Relaxed structures: FeB4

Biaxial strain was applied to FeB4 in the (001) plane. Positive strain is tensile. The atoms and the rest of the lattice relaxed, so that the only stress is the imposed one.

FeB4 (Pnnm), -3% biaxial strain in the (001) plane, relaxed in r2SCAN (VASP):
{"group": "Pnnm", "cell": {"a": 4.379, "b": 5.096, "c": 3.056}, "sites": [["B", "4g", 0.1641, 0.3712, 0], ["B", "4g", 0.2457, 0.1869, 0.5], ["Fe", "2a", 0, 0, 0]]}

FeB4 (Pnnm), -3% biaxial strain in the (001) plane, relaxed in PBEsol (VASP):
{"group": "Pnnm", "cell": {"a": 4.336, "b": 5.107, "c": 3.055}, "sites": [["B", "4g", 0.1641, 0.3714, 0], ["B", "4g", 0.2426, 0.1871, 0.5], ["Fe", "2a", 0, 0, 0]]}

FeB4 (Pnnm), -1.5% biaxial strain in the (001) plane, relaxed in r2SCAN (VASP):
{"group": "Pnnm", "cell": {"a": 4.447, "b": 5.175, "c": 3.028}, "sites": [["B", "4g", 0.1631, 0.3718, 0], ["B", "4g", 0.2491, 0.187, 0.5], ["Fe", "2a", 0, 0, 0]]}

FeB4 (Pnnm), -1.5% biaxial strain in the (001) plane, relaxed in PBEsol (VASP):
{"group": "Pnnm", "cell": {"a": 4.403, "b": 5.186, "c": 3.023}, "sites": [["B", "4g", 0.1627, 0.3723, 0], ["B", "4g", 0.2461, 0.1872, 0.5], ["Fe", "2a", 0, 0, 0]]}

FeB4 (Pnnm), +1.5% biaxial strain in the (001) plane, relaxed in r2SCAN (VASP):
{"group": "Pnnm", "cell": {"a": 4.582, "b": 5.333, "c": 2.974}, "sites": [["B", "4g", 0.1615, 0.3741, 0], ["B", "4g", 0.2453, 0.6877, 0], ["Fe", "2a", 0, 0, 0]]}

FeB4 (Pnnm), +1.5% biaxial strain in the (001) plane, relaxed in PBEsol (VASP):
{"group": "Pnnm", "cell": {"a": 4.537, "b": 5.344, "c": 2.955}, "sites": [["B", "4g", 0.1596, 0.3754, 0], ["B", "4g", 0.248, 0.6881, 0], ["Fe", "2a", 0, 0, 0]]}

FeB4 (Pnnm), +3% biaxial strain in the (001) plane, relaxed in r2SCAN (VASP):
{"group": "Pnnm", "cell": {"a": 4.65, "b": 5.411, "c": 2.947}, "sites": [["B", "4g", 0.161, 0.3755, 0], ["B", "4g", 0.2431, 0.6882, 0], ["Fe", "2a", 0, 0, 0]]}

FeB4 (Pnnm), +3% biaxial strain in the (001) plane, relaxed in PBEsol (VASP):
{"group": "Pnnm", "cell": {"a": 4.604, "b": 5.423, "c": 2.923}, "sites": [["B", "4g", 0.1584, 0.3772, 0], ["B", "4g", 0.2455, 0.6888, 0], ["Fe", "2a", 0, 0, 0]]}

FeB4 (Pnnm), +3% biaxial strain in the (001) plane, other dimensions held, relaxed in r2SCAN (VASP):
{"group": "Pnnm", "cell": {"a": 4.65, "b": 5.411, "c": 3.001}, "sites": [["B", "4g", 0.1633, 0.374, 0], ["B", "4g", 0.2428, 0.6873, 0], ["Fe", "2a", 0, 0, 0]]}

FeB4 (Pnnm), +3% biaxial strain in the (001) plane, other dimensions held, relaxed in PBEsol (VASP):
{"group": "Pnnm", "cell": {"a": 4.604, "b": 5.423, "c": 2.99}, "sites": [["B", "4g", 0.1614, 0.3751, 0], ["B", "4g", 0.2458, 0.6877, 0], ["Fe", "2a", 0, 0, 0]]}
